Relaxed structures: MgFeNi2C

In MgFeNi2C, a fraction x of the Mg atoms was replaced by Al. Every composition used one cell of 10 atoms with 2 of these sites, and the atoms and the lattice relaxed.

MgFeNi2C (P4/mmm), spin-polarized, relaxed in r2SCAN (doubtful):
{"group": "P4/mmm", "cell": {"a": 3.824, "c": 3.824}, "sites": [["C", "1d", 0.5, 0.5, 0.5], ["Fe", "1c", 0.5, 0.5, 0], ["Mg", "1a", 0, 0, 0], ["Ni", "2e", 0, 0.5, 0.5]]}

MgFeNi2C (P4/mmm), spin-polarized, relaxed in HSE06 (doubtful):
{"group": "P4/mmm", "cell": {"a": 3.843, "c": 3.904}, "sites": [["C", "1d", 0.5, 0.5, 0.5], ["Fe", "1c", 0.5, 0.5, 0], ["Mg", "1a", 0, 0, 0], ["Ni", "2e", 0, 0.5, 0.5]]}

MgAlFe2Ni4C2 (I4/mmm), relaxed in r2SCAN:
{"group": "I4/mmm", "cell": {"a": 5.336, "c": 7.353}, "sites": [["Al", "2a", 0, 0, 0], ["C", "4d", 0, 0.5, 0.25], ["Fe", "4c", 0, 0.5, 0], ["Mg", "2b", 0, 0, 0.5], ["Ni", "8f", 0.25, 0.25, 0.25]]}

MgAlFe2Ni4C2 (I4/mmm), relaxed in HSE06:
{"group": "I4/mmm", "cell": {"a": 5.332, "c": 7.27}, "sites": [["Al", "2a", 0, 0, 0], ["C", "4d", 0, 0.5, 0.25], ["Fe", "4c", 0, 0.5, 0], ["Mg", "2b", 0, 0, 0.5], ["Ni", "8f", 0.25, 0.25, 0.25]]}

AlFeNi2C (P4/mmm), spin-polarized, relaxed in PBEsol:
{"group": "P4/mmm", "cell": {"a": 3.734, "c": 3.681}, "sites": [["Al", "1a", 0, 0, 0], ["C", "1d", 0.5, 0.5, 0.5], ["Fe", "1c", 0.5, 0.5, 0], ["Ni", "2e", 0, 0.5, 0.5]]}
